Relaxed structures: MgZnGe2O6

One point defect at a time was put into MgZnGe2O6: Zn-on-Ge antisite (site 2 of 2); Zn interstitial. The perfect cell has 40 atoms. Its lattice was held, and the atoms relaxed.

A neutral Zn-on-Ge antisite (site 2 of 2) in MgZnGe2O6 (R3), 40-atom cell, spin-polarized, relaxed in PBEsol (GPAW):
{"group": "R3", "cell": {"a": 9.953, "c": 13.84}, "sites": [["Ge", "3a", 0, 0, 0.8446], ["Ge", "9b", 0.1649, 0.3334, 0.4882], ["Ge", "9b", 0.165, 0.8312, 0.1777], ["Mg", "3a", 0, 0, 0.3533], ["Mg", "9b", 0.0004, 0.5005, 0.3596], ["O", "9b", 0.007, 0.3174, 0.5787], ["O", "9b", 0.0098, 0.8201, 0.5794], ["O", "9b", 0.0127, 0.8496, 0.2474], ["O", "9b", 0.0181, 0.6719, 0.0916], ["O", "9b", 0.0284, 0.189, 0.086], ["O", "9b", 0.1574, 0.0103, 0.7581], ["O", "9b", 0.1586, 0.4835, 0.0915], ["O", "9b", 0.1758, 0.1508, 0.9129], ["Zn", "3a", 0, 0, 0.1508], ["Zn", "3a", 0, 0, 0.633], ["Zn", "9b", 0.0031, 0.5005, 0.635]]}

A neutral Zn interstitial in MgZnGe2O6 (R3), 40-atom cell, relaxed in PBEsol (GPAW):
{"group": "R3", "cell": {"a": 9.953, "c": 13.84}, "sites": [["Ge", "3a", 0, 0, 0.1849], ["Ge", "3a", 0, 0, 0.8326], ["Ge", "9b", 0.0013, 0.5006, 0.1587], ["Ge", "9b", 0.1672, 0.3355, 0.1776], ["Mg", "3a", 0, 0, 0.3711], ["Mg", "9b", 0.0111, 0.5045, 0.3617], ["O", "9b", 0.0079, 0.3188, 0.5787], ["O", "9b", 0.0093, 0.8157, 0.5847], ["O", "9b", 0.0114, 0.6734, 0.1002], ["O", "9b", 0.0261, 0.8544, 0.2618], ["O", "9b", 0.0301, 0.2096, 0.0786], ["O", "9b", 0.1628, 0.0197, 0.7562], ["O", "9b", 0.1648, 0.4945, 0.1013], ["O", "9b", 0.1673, 0.1464, 0.9152], ["Zn", "3a", 0, 0, 0.0221], ["Zn", "3a", 0, 0, 0.6167], ["Zn", "9b", 0.1662, 0.3371, 0.9674]]}
